Relaxed structures from a DFT study of C on O's site in Sc2O3 (Ia-3)

They can include metastable forms and reference structures, such as a clean host or a free molecule. Learned potentials proposed many of the starting structures, and made any amorphous part.

A periodic cell (CO95Sc64, charge -2), relaxed in r2SCAN:
160
Lattice="-9.8336 -9.8336 0 -9.8336 0 -9.8336 0 -9.8336 -9.8336" pbc="T T T"
O -11.214 -11.118 -18.754
O -13.817 -13.348 -18.375
O -16.043 -15.687 -18.275
Sc -12.646 -14.744 -17.208
Sc -11.931 -9.837 -17.206
Sc -14.748 -12.282 -16.852
Sc -9.818 -7.383 -16.853
O -8.533 -8.888 -16.258
O -15.629 -18.322 -16.078
O -16.034 -13.801 -16.147
O -10.809 -11.262 -16.072
O -13.471 -10.761 -16.144
O -13.806 -16.142 -16.04
O -18.256 -15.993 -15.742
O -13.353 -13.457 -15.694
O -11.266 -8.536 -15.742
Sc -12.284 -16.851 -14.752
Sc -17.206 -12.646 -14.751
Sc -12.272 -11.934 -14.758
Sc -14.744 -14.748 -14.748
Sc -14.741 -9.833 -14.744
Sc -9.784 -9.772 -14.721
Sc -7.396 -7.709 -14.749
Sc -9.813 -4.952 -14.726
O -13.318 -18.378 -13.818
O -16.094 -16.019 -13.813
O -11.222 -13.473 -13.821
O -8.44 -11.176 -13.814
O -13.354 -8.542 -13.805
O -10.757 -16.149 -13.463
O -15.685 -13.352 -13.462
O -13.824 -11.226 -13.464
C -8.897 -8.369 -13.491
O -13.437 -15.682 -13.365
O -18.368 -13.81 -13.352
O -8.542 -13.839 -13.356
O -11.144 -10.809 -13.352
O -6.115 -8.914 -13.353
O -10.844 -6.228 -13.431
Sc -14.741 -17.217 -12.656
Sc -9.823 -12.271 -12.65
Sc -16.857 -14.786 -12.298
Sc -11.926 -14.747 -12.297
Sc -12.622 -9.834 -12.293
Sc -7.755 -9.752 -12.346
Sc -2.802 -9.831 -12.296
Sc -11.95 -4.9 -12.282
Sc -9.826 -17.21 -11.941
Sc -14.746 -12.298 -11.944
Sc -4.926 -12.272 -11.935
Sc -9.807 -7.387 -11.946
O -11.109 -18.73 -11.235
O -8.54 -15.691 -11.231
O -13.454 -13.82 -11.229
O -16.034 -10.777 -11.234
O -6.183 -10.776 -11.204
O -11.157 -8.907 -11.179
O -8.528 -5.807 -11.175
O -10.772 -13.359 -11.122
O -18.717 -11.228 -11.13
O -8.91 -11.225 -11.114
O -13.823 -8.438 -11.121
O -3.96 -8.438 -11.123
O -5.843 -6.326 -11.118
O -10.772 -3.502 -11.12
O -11.221 -16.041 -10.777
O -16.132 -13.472 -10.774
O -6.323 -13.46 -10.769
O -13.351 -11.13 -10.774
O -3.51 -11.113 -10.771
O -8.451 -8.536 -10.666
O -11.274 -6.159 -10.73
Sc -7.382 -11.914 -9.853
Sc -7.374 -16.854 -9.832
Sc -9.829 -14.746 -9.837
Sc -4.92 -14.742 -9.83
Sc -12.286 -12.647 -9.831
Sc -17.202 -11.952 -9.836
Sc -19.654 -9.835 -9.831
Sc -14.741 -9.836 -9.84
Sc -9.833 -9.825 -9.842
Sc -4.92 -9.83 -9.842
Sc -12.286 -7.717 -9.835
Sc -2.446 -7.733 -9.834
Sc -7.386 -7.017 -9.825
Sc -9.843 -4.92 -9.831
Sc -4.913 -4.926 -9.837
Sc -12.291 -2.803 -9.832
O -8.447 -13.45 -8.908
O -11.235 -11.129 -8.88
O -16.135 -8.544 -8.919
O -6.292 -8.539 -8.881
O -13.371 -6.197 -8.886
O -3.51 -6.21 -8.893
O -8.432 -3.632 -8.892
O -8.899 -16.138 -8.564
O -15.674 -11.24 -8.556
O -0.925 -8.438 -8.564
O -13.807 -13.366 -8.544
O -5.853 -11.219 -8.536
O -10.778 -8.432 -8.527
O -8.9 -6.301 -8.524
O -8.532 -0.957 -8.46
O -11.119 -13.817 -8.439
O -8.542 -10.772 -8.427
O -13.458 -8.9 -8.445
O -3.619 -8.895 -8.443
O -6.194 -5.851 -8.431
O -11.129 -3.966 -8.432
Sc -9.827 -12.289 -7.725
Sc -14.748 -7.382 -7.73
Sc -4.902 -7.379 -7.724
Sc -9.835 -2.451 -7.725
Sc -7.727 -14.735 -7.384
Sc -16.841 -9.829 -7.379
Sc -11.937 -9.832 -7.377
Sc -7.017 -9.83 -7.379
Sc -7.724 -4.914 -7.374
Sc -2.801 -4.924 -7.364
Sc -9.831 -7.374 -7.02
Sc -4.912 -2.462 -7.022
O -13.445 -10.788 -6.32
O -8.538 -8.893 -6.309
O -11.118 -5.851 -6.315
O -1.281 -5.844 -6.295
O -6.196 -3.986 -6.312
O -8.893 -13.34 -6.201
O -10.759 -11.217 -6.202
O -5.849 -8.435 -6.2
O -3.969 -6.312 -6.199
O -8.89 -3.529 -6.208
O -11.217 -8.543 -5.851
O -3.516 -3.631 -5.851
O -6.3 -1.302 -5.858
O -6.312 -11.116 -5.849
O -8.434 -6.208 -5.85
Sc -12.28 -11.939 -4.917
Sc -14.745 -9.828 -4.921
Sc -9.828 -9.832 -4.918
Sc -7.369 -7.728 -4.917
Sc -2.429 -7.027 -4.899
Sc -9.827 -4.913 -4.916
Sc -4.911 -4.921 -4.913
Sc -7.377 -2.81 -4.91
O -8.433 -11.12 -3.982
O -6.314 -6.208 -3.979
O -1.378 -3.603 -3.98
O -8.889 -8.44 -3.629
O -5.851 -3.524 -3.624
O -3.958 -1.403 -3.627
O -11.109 -10.76 -3.523
O -6.205 -8.894 -3.522
O -3.652 -5.847 -3.51
Sc -9.828 -12.294 -2.816
Sc -4.911 -7.374 -2.807
Sc -7.721 -9.838 -2.459
Sc -7.019 -4.914 -2.459
O -3.645 -3.961 -1.382
O -5.852 -6.304 -1.287
O -8.428 -8.545 -0.946

A periodic cell (CO95Sc64), relaxed in r2SCAN:
160
Lattice="-9.8336 -9.8336 0 -9.8336 0 -9.8336 0 -9.8336 -9.8336" pbc="T T T"
O -11.21 -11.125 -18.773
O -13.812 -13.347 -18.394
O -16.029 -15.679 -18.307
Sc -11.97 -9.859 -17.266
Sc -12.645 -14.739 -17.202
Sc -14.75 -12.282 -16.869
Sc -9.823 -7.388 -16.884
O -16.028 -13.792 -16.16
O -13.485 -10.766 -16.158
O -8.548 -8.907 -16.19
O -15.679 -18.275 -16.057
O -10.812 -11.224 -16.061
O -13.814 -16.132 -16.038
O -18.183 -15.971 -15.848
O -11.339 -8.566 -15.845
O -13.356 -13.451 -15.698
Sc -19.571 -14.8 -14.777
Sc -14.748 -14.733 -14.752
Sc -17.196 -12.639 -14.757
Sc -12.298 -11.927 -14.762
Sc -4.957 -9.812 -14.756
Sc -9.913 -9.726 -14.769
Sc -7.452 -7.61 -14.783
Sc -12.305 -16.847 -14.745
Sc -9.837 -14.726 -14.741
Sc -14.751 -9.836 -14.748
O -13.398 -18.372 -13.818
O -16.133 -16.002 -13.822
O -11.231 -13.448 -13.818
O -8.46 -10.986 -13.797
O -13.351 -8.557 -13.811
C -9.478 -7.755 -13.77
O -10.771 -16.13 -13.468
O -15.689 -13.344 -13.46
O -13.824 -11.223 -13.461
O -10.545 -6.588 -13.547
O -13.465 -15.684 -13.354
O -18.364 -13.829 -13.362
O -11.152 -10.772 -13.361
O -6.317 -8.848 -13.374
O -8.542 -13.749 -13.349
Sc -14.781 -17.197 -12.659
Sc -9.852 -12.246 -12.648
Sc -16.86 -14.758 -12.28
Sc -11.945 -14.734 -12.3
Sc -12.636 -9.833 -12.279
Sc -2.822 -9.832 -12.306
Sc -7.695 -9.848 -12.232
Sc -11.955 -4.9 -12.248
Sc -9.835 -17.204 -11.958
Sc -14.752 -12.288 -11.939
Sc -4.913 -12.287 -11.945
Sc -9.822 -7.381 -11.726
O -11.129 -18.722 -11.263
O -8.542 -15.681 -11.262
O -13.464 -13.812 -11.221
O -16.037 -10.767 -11.226
O -6.21 -10.77 -11.237
O -10.781 -13.334 -11.131
O -18.72 -11.237 -11.138
O -8.897 -11.229 -11.101
O -11.15 -8.933 -11.132
O -13.817 -8.433 -11.114
O -3.995 -8.443 -11.144
O -5.852 -6.311 -11.113
O -8.527 -5.798 -11.133
O -10.769 -3.513 -11.111
O -11.232 -16.028 -10.791
O -16.138 -13.459 -10.764
O -6.301 -13.453 -10.771
O -13.358 -11.123 -10.765
O -3.533 -11.118 -10.774
O -8.417 -8.557 -10.764
O -11.272 -6.171 -10.758
Sc -7.375 -16.856 -9.861
Sc -9.839 -14.75 -9.857
Sc -2.458 -7.719 -9.861
Sc -14.744 -14.742 -9.828
Sc -12.298 -12.643 -9.829
Sc -17.207 -11.938 -9.831
Sc -7.38 -11.942 -9.824
Sc -9.85 -9.859 -9.789
Sc -14.755 -9.834 -9.831
Sc -4.918 -9.819 -9.836
Sc -12.311 -7.735 -9.8
Sc -7.358 -6.996 -9.799
Sc -14.744 -4.92 -9.839
Sc -9.831 -4.886 -9.789
Sc -12.286 -2.797 -9.83
O -8.461 -13.443 -8.928
O -11.239 -11.126 -8.867
O -16.145 -8.535 -8.912
O -6.313 -8.538 -8.888
O -13.359 -6.197 -8.885
O -3.516 -6.206 -8.892
O -8.434 -3.62 -8.871
O -8.899 -16.141 -8.599
O -5.862 -11.218 -8.554
O -0.935 -8.433 -8.599
O -13.809 -13.361 -8.531
O -15.683 -11.228 -8.542
O -3.642 -8.893 -8.473
O -10.769 -8.436 -8.511
O -8.9 -6.304 -8.512
O -8.543 -0.93 -8.461
O -11.121 -13.821 -8.443
O -8.547 -10.781 -8.415
O -13.467 -8.895 -8.425
O -6.2 -5.846 -8.421
O -11.126 -3.952 -8.418
Sc -9.846 -12.3 -7.713
Sc -14.763 -7.37 -7.722
Sc -4.907 -7.375 -7.723
Sc -9.829 -2.428 -7.715
Sc -7.694 -14.709 -7.446
Sc -16.858 -9.815 -7.378
Sc -7.027 -9.826 -7.366
Sc -2.792 -4.926 -7.368
Sc -11.952 -9.831 -7.345
Sc -7.723 -4.902 -7.347
Sc -9.836 -7.367 -6.996
Sc -4.917 -2.453 -7.015
O -13.467 -10.775 -6.285
O -8.545 -8.89 -6.3
O -1.26 -5.863 -6.287
O -11.124 -5.844 -6.301
O -6.204 -3.966 -6.283
O -8.887 -13.346 -6.208
O -10.782 -11.234 -6.19
O -5.853 -8.432 -6.202
O -3.963 -6.318 -6.201
O -8.889 -3.496 -6.189
O -6.316 -11.113 -5.857
O -3.514 -3.635 -5.854
O -6.318 -1.28 -5.857
O -11.233 -8.545 -5.827
O -8.438 -6.19 -5.827
Sc -2.438 -7.087 -4.956
Sc -12.29 -11.965 -4.904
Sc -9.834 -9.842 -4.909
Sc -7.368 -7.72 -4.91
Sc -4.896 -4.915 -4.913
Sc -7.386 -2.76 -4.905
O -8.441 -11.131 -3.983
O -6.279 -6.196 -3.981
O -1.367 -3.718 -3.979
O -8.895 -8.444 -3.635
O -5.849 -3.512 -3.629
O -3.99 -1.389 -3.629
O -11.128 -10.811 -3.516
O -6.201 -8.884 -3.519
O -3.542 -5.883 -3.536
Sc -9.823 -12.317 -2.815
Sc -4.895 -7.375 -2.813
Sc -7.722 -9.84 -2.465
Sc -7.018 -4.9 -2.468
O -3.616 -3.973 -1.416
O -5.842 -6.294 -1.308
O -8.436 -8.543 -0.962
Sc -9.828 -9.827 -0.024

A periodic cell (CO95Sc64, charge +2, atomic moments summing to 1.3 μB), relaxed in r2SCAN:
160
Lattice="-9.8336 -9.8336 0 -9.8336 0 -9.8336 0 -9.8336 -9.8336" pbc="T T T"
O -11.218 -11.119 -18.742
O -13.813 -13.357 -18.382
O -16.029 -15.693 -18.29
Sc -11.971 -9.847 -17.256
Sc -12.641 -14.751 -17.199
Sc -14.751 -12.29 -16.865
Sc -9.829 -7.381 -16.896
O -16.034 -13.806 -16.152
O -13.469 -10.775 -16.152
O -15.663 -18.275 -16.063
O -10.793 -11.246 -16.059
O -8.534 -8.892 -16.134
O -13.815 -16.142 -16.043
O -18.237 -16.003 -15.769
O -11.264 -8.576 -15.771
O -13.356 -13.462 -15.692
Sc -9.886 -9.9 -14.853
Sc -7.292 -7.65 -14.866
Sc -14.739 -14.739 -14.753
Sc -14.758 -9.845 -14.752
Sc -12.298 -16.862 -14.748
Sc -9.837 -14.738 -14.745
Sc -17.181 -12.637 -14.746
Sc -12.317 -11.948 -14.748
O -13.4 -18.385 -13.815
O -16.138 -16.018 -13.828
O -11.228 -13.451 -13.81
O -8.447 -11.014 -13.803
O -13.352 -8.565 -13.825
C -9.487 -7.771 -13.773
O -10.367 -6.766 -13.638
O -10.772 -16.138 -13.47
O -15.689 -13.354 -13.457
O -13.812 -11.231 -13.458
O -13.467 -15.697 -13.354
O -18.379 -13.843 -13.376
O -8.537 -13.764 -13.353
O -11.121 -10.754 -13.379
O -6.338 -8.851 -13.391
Sc -14.767 -17.202 -12.648
Sc -9.846 -12.278 -12.638
Sc -16.856 -14.746 -12.29
Sc -11.943 -14.75 -12.298
Sc -12.637 -9.845 -12.291
Sc -2.813 -9.838 -12.299
Sc -7.669 -9.901 -12.223
Sc -12.009 -4.832 -12.214
Sc -9.831 -17.21 -11.959
Sc -14.748 -12.294 -11.937
Sc -4.921 -12.287 -11.943
Sc -9.835 -7.369 -11.618
O -11.127 -18.728 -11.252
O -8.536 -15.692 -11.251
O -13.462 -13.816 -11.226
O -16.033 -10.773 -11.227
O -6.201 -10.777 -11.233
O -11.126 -8.918 -11.17
O -8.543 -5.823 -11.167
O -10.774 -13.346 -11.127
O -18.721 -11.24 -11.129
O -8.886 -11.241 -11.102
O -13.806 -8.45 -11.125
O -3.994 -8.445 -11.136
O -5.86 -6.306 -11.124
O -10.785 -3.5 -11.098
O -11.225 -16.036 -10.784
O -16.145 -13.463 -10.773
O -6.306 -13.46 -10.771
O -13.349 -11.126 -10.774
O -3.532 -11.119 -10.771
O -8.412 -8.562 -10.8
O -11.265 -6.176 -10.802
Sc -7.371 -16.869 -9.86
Sc -9.832 -14.757 -9.855
Sc -2.459 -7.718 -9.859
Sc -4.929 -14.754 -9.823
Sc -14.743 -14.743 -9.837
Sc -12.296 -12.65 -9.839
Sc -7.374 -11.962 -9.808
Sc -17.201 -11.939 -9.84
Sc -9.847 -9.883 -9.791
Sc -14.753 -9.845 -9.84
Sc -4.908 -9.826 -9.826
Sc -12.329 -7.751 -9.804
Sc -7.34 -6.997 -9.802
Sc -9.824 -4.863 -9.787
Sc -12.298 -2.78 -9.803
O -8.448 -13.462 -8.906
O -11.234 -11.131 -8.881
O -16.138 -8.547 -8.905
O -6.32 -8.544 -8.899
O -13.349 -6.205 -8.901
O -3.524 -6.207 -8.899
O -8.434 -3.622 -8.882
O -8.89 -16.15 -8.576
O -0.941 -8.435 -8.576
O -13.809 -13.362 -8.543
O -15.685 -11.231 -8.546
O -5.858 -11.225 -8.55
O -3.639 -8.893 -8.459
O -10.764 -8.441 -8.54
O -8.905 -6.308 -8.539
O -11.119 -13.828 -8.441
O -8.55 -10.785 -8.424
O -13.459 -8.904 -8.436
O -6.205 -5.849 -8.434
O -11.12 -3.962 -8.423
O -8.543 -0.928 -8.446
Sc -9.849 -12.297 -7.731
Sc -14.738 -7.373 -7.743
Sc -4.926 -7.382 -7.74
Sc -9.817 -2.451 -7.731
Sc -7.696 -14.736 -7.426
Sc -16.851 -9.841 -7.396
Sc -11.945 -9.836 -7.35
Sc -7.028 -9.832 -7.365
Sc -7.721 -4.915 -7.35
Sc -2.804 -4.918 -7.391
Sc -9.833 -7.375 -7.008
Sc -4.914 -2.462 -7.027
O -13.464 -10.779 -6.29
O -8.544 -8.896 -6.303
O -11.122 -5.854 -6.304
O -1.286 -5.871 -6.276
O -6.198 -3.977 -6.289
O -8.883 -13.342 -6.219
O -10.781 -11.248 -6.196
O -5.85 -8.442 -6.208
O -3.988 -6.323 -6.22
O -8.883 -3.502 -6.197
O -6.312 -11.121 -5.856
O -3.512 -3.639 -5.861
O -6.315 -1.286 -5.861
O -11.23 -8.555 -5.841
O -8.434 -6.196 -5.84
Sc -9.768 -14.688 -5.014
Sc -2.531 -7.094 -5.025
Sc -12.293 -11.965 -4.913
Sc -9.828 -9.846 -4.911
Sc -7.366 -7.723 -4.913
Sc -4.901 -4.907 -4.916
Sc -7.371 -2.788 -4.913
Sc -4.929 -0.013 -4.918
O -8.438 -11.138 -3.975
O -6.262 -6.201 -3.98
O -1.381 -3.739 -3.968
O -8.891 -8.45 -3.636
O -3.488 -5.901 -3.552
O -5.84 -3.522 -3.63
O -3.99 -1.399 -3.631
O -11.127 -10.823 -3.519
O -6.196 -8.888 -3.519
Sc -9.819 -12.307 -2.804
Sc -4.896 -7.385 -2.812
Sc -7.719 -9.838 -2.464
Sc -7.017 -4.914 -2.465
O -3.64 -3.963 -1.396
O -5.834 -6.305 -1.301
O -8.438 -8.551 -0.952
Sc -9.831 -9.829 -0.022

A periodic cell (CO95Sc64, charge +4), relaxed in r2SCAN:
160
Lattice="-9.8336 -9.8336 0 -9.8336 0 -9.8336 0 -9.8336 -9.8336" pbc="T T T"
O -11.25 -11.122 -18.706
O -13.832 -13.361 -18.391
O -16.047 -15.683 -18.284
Sc -12.659 -14.742 -17.215
Sc -11.989 -9.824 -17.241
Sc -14.798 -12.292 -16.895
Sc -9.854 -7.349 -16.856
O -13.495 -10.784 -16.165
O -15.631 -18.281 -16.081
O -16.05 -13.803 -16.148
O -13.849 -16.119 -16.05
O -10.818 -11.269 -16.002
O -8.497 -8.853 -16.015
O -18.267 -16.024 -15.703
O -13.369 -13.459 -15.706
O -11.196 -8.596 -15.664
Sc -9.782 -9.943 -14.963
Sc -17.002 -17.436 -14.934
Sc -12.329 -16.86 -14.765
Sc -17.234 -12.627 -14.757
Sc -12.397 -12.006 -14.821
Sc -14.761 -14.722 -14.744
O -13.434 -18.374 -13.816
O -16.139 -15.99 -13.82
O -11.218 -13.344 -13.779
O -8.49 -11.098 -13.799
O -13.395 -8.564 -13.828
O -10.807 -16.109 -13.48
O -15.703 -13.326 -13.459
O -13.814 -11.262 -13.479
O -10.677 -6.373 -13.486
O -13.483 -15.682 -13.356
O -18.394 -13.807 -13.367
O -8.54 -13.834 -13.361
O -6.416 -8.817 -13.418
O -11.078 -10.548 -13.152
C -10.481 -9.478 -12.675
Sc -14.773 -17.183 -12.631
Sc -9.747 -12.436 -12.587
Sc -16.858 -14.701 -12.3
Sc -11.967 -14.748 -12.286
Sc -12.996 -9.861 -12.277
Sc -2.828 -9.83 -12.299
Sc -11.96 -4.899 -12.312
Sc -7.664 -9.938 -12.237
Sc -9.857 -17.202 -11.958
Sc -4.901 -12.32 -11.963
Sc -14.799 -12.325 -11.909
Sc -9.798 -7.169 -11.885
O -11.049 -9.049 -11.576
O -11.149 -18.721 -11.229
O -8.559 -15.685 -11.229
O -13.477 -13.804 -11.221
O -16.05 -10.752 -11.223
O -6.202 -10.796 -11.244
O -8.542 -5.787 -11.214
O -10.773 -13.369 -11.11
O -18.754 -11.224 -11.112
O -8.896 -11.243 -11.098
O -13.796 -8.42 -11.103
O -4.014 -8.439 -11.132
O -5.878 -6.285 -11.131
O -10.792 -3.546 -11.12
O -8.474 -8.518 -10.933
O -11.252 -16.033 -10.785
O -6.313 -13.47 -10.782
O -16.166 -13.446 -10.762
O -3.534 -11.127 -10.785
O -11.215 -6.279 -10.794
O -13.416 -11.124 -10.741
Sc -7.403 -16.863 -9.845
Sc -9.856 -14.778 -9.823
Sc -4.945 -14.737 -9.848
Sc -12.307 -12.65 -9.827
Sc -7.356 -11.993 -9.808
Sc -17.244 -11.928 -9.84
Sc -14.812 -9.841 -9.784
Sc -4.911 -9.833 -9.834
Sc -0.028 -9.816 -9.839
Sc -12.381 -7.67 -9.757
Sc -2.481 -7.713 -9.847
Sc -7.359 -7.01 -9.838
Sc -9.84 -4.876 -9.799
Sc -4.925 -4.914 -9.825
Sc -12.311 -2.803 -9.837
Sc -9.741 -9.882 -9.729
O -8.458 -13.467 -8.9
O -11.21 -11.105 -8.941
O -6.35 -8.55 -8.929
O -16.175 -8.547 -8.881
O -13.359 -6.193 -8.903
O -3.547 -6.202 -8.899
O -8.463 -3.617 -8.888
O -10.787 -8.437 -8.658
O -5.877 -11.226 -8.561
O -8.908 -6.317 -8.565
O -8.906 -16.153 -8.54
O -13.823 -13.353 -8.546
O -15.721 -11.224 -8.535
O -0.966 -8.43 -8.53
O -11.146 -13.81 -8.436
O -8.548 -10.782 -8.43
O -13.486 -8.876 -8.439
O -3.656 -8.894 -8.447
O -6.225 -5.858 -8.448
O -11.139 -3.979 -8.441
O -8.579 -0.915 -8.396
Sc -9.866 -12.32 -7.72
Sc -4.934 -7.366 -7.733
Sc -14.765 -7.348 -7.748
Sc -9.849 -2.476 -7.738
Sc -7.728 -14.732 -7.396
Sc -16.861 -9.862 -7.387
Sc -11.969 -9.844 -7.383
Sc -7.037 -9.812 -7.376
Sc -7.736 -4.923 -7.372
Sc -2.827 -4.926 -7.378
Sc -9.852 -7.365 -7.043
Sc -4.927 -2.478 -7.029
O -13.489 -10.77 -6.317
O -8.574 -8.884 -6.335
O -1.301 -5.878 -6.309
O -11.149 -5.846 -6.321
O -6.218 -3.986 -6.309
O -8.908 -13.352 -6.215
O -10.805 -11.229 -6.227
O -5.881 -8.436 -6.221
O -3.976 -6.335 -6.206
O -8.907 -3.509 -6.203
O -6.338 -11.112 -5.876
O -11.262 -8.539 -5.904
O -8.476 -6.2 -5.86
O -3.538 -3.635 -5.863
O -6.339 -1.29 -5.849
Sc -4.971 -9.822 -4.974
Sc -9.833 -14.726 -4.94
Sc -12.307 -11.949 -4.926
Sc -9.858 -9.834 -4.929
Sc -7.407 -7.725 -4.917
Sc -2.464 -7.05 -4.932
Sc -9.864 -4.918 -4.945
Sc -4.915 -4.923 -4.931
Sc -7.363 -2.827 -4.936
Sc -4.925 -0.034 -4.92
O -8.468 -11.116 -3.981
O -6.311 -6.21 -3.987
O -1.413 -3.65 -3.982
O -8.923 -8.436 -3.644
O -5.863 -3.536 -3.637
O -4.007 -1.392 -3.64
O -11.149 -10.776 -3.538
O -6.208 -8.902 -3.529
O -3.6 -5.879 -3.544
Sc -9.853 -12.284 -2.807
Sc -4.947 -7.345 -2.838
Sc -7.748 -9.826 -2.465
Sc -7.02 -4.941 -2.46
O -3.631 -3.998 -1.407
O -5.858 -6.324 -1.297
O -8.467 -8.541 -0.946

A periodic cell (CO95Sc64, charge -1, atomic moments summing to 0.6 μB), relaxed in r2SCAN:
160
Lattice="-9.8336 -9.8336 0 -9.8336 0 -9.8336 0 -9.8336 -9.8336" pbc="T T T"
O -11.22 -11.117 -18.747
O -13.818 -13.348 -18.377
O -16.041 -15.684 -18.275
Sc -12.646 -14.742 -17.205
Sc -11.936 -9.838 -17.212
Sc -14.75 -12.282 -16.856
Sc -9.821 -7.381 -16.867
O -8.524 -8.884 -16.238
O -15.63 -18.315 -16.074
O -16.033 -13.804 -16.147
O -10.797 -11.255 -16.064
O -13.467 -10.762 -16.145
O -13.806 -16.141 -16.038
O -18.261 -16.016 -15.723
O -13.353 -13.453 -15.695
O -11.227 -8.548 -15.713
Sc -12.284 -11.936 -14.754
Sc -9.793 -9.836 -14.769
Sc -7.332 -7.689 -14.798
Sc -12.285 -16.852 -14.749
Sc -14.737 -14.739 -14.749
Sc -9.83 -14.744 -14.746
Sc -17.203 -12.649 -14.749
Sc -14.744 -9.835 -14.745
Sc -9.817 -4.943 -14.73
O -13.333 -18.379 -13.812
O -16.093 -16.018 -13.819
O -11.226 -13.468 -13.815
O -8.435 -11.144 -13.815
O -13.351 -8.547 -13.806
O -10.758 -16.146 -13.46
O -15.684 -13.352 -13.459
O -13.818 -11.228 -13.462
C -8.913 -8.329 -13.488
O -13.44 -15.684 -13.359
O -18.37 -13.817 -13.351
O -8.54 -13.82 -13.353
O -11.133 -10.797 -13.362
O -6.163 -8.899 -13.365
O -10.793 -6.287 -13.432
Sc -14.738 -17.21 -12.651
Sc -9.828 -12.277 -12.645
Sc -16.855 -14.775 -12.293
Sc -11.928 -14.748 -12.292
Sc -12.624 -9.835 -12.29
Sc -7.747 -9.765 -12.325
Sc -2.805 -9.835 -12.292
Sc -11.945 -4.908 -12.279
Sc -9.826 -17.209 -11.939
Sc -14.742 -12.298 -11.939
Sc -4.928 -12.276 -11.94
Sc -9.83 -7.354 -11.854
O -11.114 -18.729 -11.233
O -8.537 -15.69 -11.23
O -13.454 -13.821 -11.224
O -16.032 -10.777 -11.231
O -6.211 -10.756 -11.227
O -11.155 -8.903 -11.169
O -8.533 -5.802 -11.161
O -10.768 -13.354 -11.12
O -18.718 -11.229 -11.126
O -8.907 -11.214 -11.12
O -13.819 -8.439 -11.12
O -3.967 -8.438 -11.124
O -5.847 -6.322 -11.117
O -10.773 -3.506 -11.114
O -11.22 -16.04 -10.773
O -16.133 -13.47 -10.772
O -6.317 -13.452 -10.768
O -13.347 -11.129 -10.773
O -3.526 -11.117 -10.768
O -8.45 -8.529 -10.701
O -11.268 -6.163 -10.724
Sc -7.371 -16.856 -9.832
Sc -9.828 -14.746 -9.836
Sc -4.917 -14.741 -9.83
Sc -12.287 -12.646 -9.828
Sc -17.2 -11.952 -9.836
Sc -7.383 -11.918 -9.846
Sc -19.658 -9.835 -9.834
Sc -14.738 -9.84 -9.84
Sc -9.838 -9.833 -9.825
Sc -4.922 -9.826 -9.838
Sc -12.299 -7.723 -9.819
Sc -2.451 -7.73 -9.835
Sc -7.375 -7.007 -9.813
Sc -9.842 -4.902 -9.811
Sc -4.911 -4.921 -9.831
Sc -12.296 -2.803 -9.831
O -8.442 -13.451 -8.903
O -11.232 -11.128 -8.878
O -16.131 -8.546 -8.916
O -6.301 -8.537 -8.882
O -13.369 -6.198 -8.883
O -3.514 -6.21 -8.893
O -8.433 -3.628 -8.883
O -8.895 -16.137 -8.559
O -15.673 -11.24 -8.555
O -0.934 -8.439 -8.557
O -13.804 -13.366 -8.543
O -5.855 -11.22 -8.544
O -10.775 -8.434 -8.522
O -8.898 -6.301 -8.519
O -8.532 -0.949 -8.456
O -11.119 -13.819 -8.437
O -8.544 -10.773 -8.426
O -13.458 -8.899 -8.438
O -3.623 -8.898 -8.443
O -6.194 -5.851 -8.426
O -11.128 -3.959 -8.426
Sc -9.831 -12.294 -7.721
Sc -14.746 -7.375 -7.733
Sc -4.902 -7.379 -7.719
Sc -9.831 -2.451 -7.725
Sc -7.724 -14.736 -7.384
Sc -16.836 -9.837 -7.39
Sc -11.938 -9.835 -7.367
Sc -7.019 -9.831 -7.372
Sc -7.72 -4.913 -7.365
Sc -2.802 -4.925 -7.366
Sc -9.831 -7.372 -7.011
Sc -4.908 -2.468 -7.024
O -13.449 -10.789 -6.311
O -8.539 -8.894 -6.304
O -1.28 -5.854 -6.296
O -11.12 -5.849 -6.309
O -6.194 -3.985 -6.304
O -8.893 -13.352 -6.2
O -10.761 -11.224 -6.198
O -5.85 -8.436 -6.198
O -3.964 -6.318 -6.196
O -8.888 -3.522 -6.201
O -6.299 -1.301 -5.859
O -6.311 -11.119 -5.85
O -11.219 -8.545 -5.844
O -8.434 -6.203 -5.842
O -3.514 -3.635 -5.85
Sc -12.28 -11.946 -4.914
Sc -14.741 -9.835 -4.92
Sc -9.827 -9.835 -4.912
Sc -7.369 -7.726 -4.912
Sc -2.431 -7.034 -4.899
Sc -4.906 -4.924 -4.912
Sc -7.367 -2.812 -4.91
O -8.432 -11.125 -3.977
O -6.307 -6.206 -3.975
O -1.382 -3.625 -3.975
O -8.889 -8.442 -3.626
O -5.846 -3.526 -3.626
O -3.965 -1.401 -3.628
O -11.113 -10.772 -3.519
O -6.202 -8.894 -3.519
O -3.63 -5.855 -3.514
Sc -9.827 -12.298 -2.809
Sc -4.909 -7.373 -2.805
Sc -7.719 -9.838 -2.457
Sc -7.016 -4.911 -2.457
O -3.639 -3.963 -1.39
O -5.85 -6.303 -1.286
O -8.431 -8.546 -0.941
